Relaxed structures: NiCuIn

In NiCuIn, every Cu atom was replaced by Co or Ag. Each began in the structure of NiCuIn, and the atoms and the lattice relaxed within its symmetry.

NiCuIn (P63/mmc), unstable to distortion according to a learned potential, relaxed in PBE (VASP):
{"group": "P6_3/mmc", "cell": {"a": 4.364, "c": 5.364}, "sites": [["Cu", "2c", "1/3", "2/3", 0.25], ["In", "2d", "1/3", "2/3", 0.75], ["Ni", "2a", 0, 0, 0]]}

NiAgIn (P63/mmc), held on the lattice of NiCuIn, spin-polarized, relaxed in PBE (VASP):
{"group": "P6_3/mmc", "cell": {"a": 4.364, "c": 5.364}, "sites": [["Ag", "2c", "1/3", "2/3", 0.25], ["In", "2d", "1/3", "2/3", 0.75], ["Ni", "2a", 0, 0, 0]]}
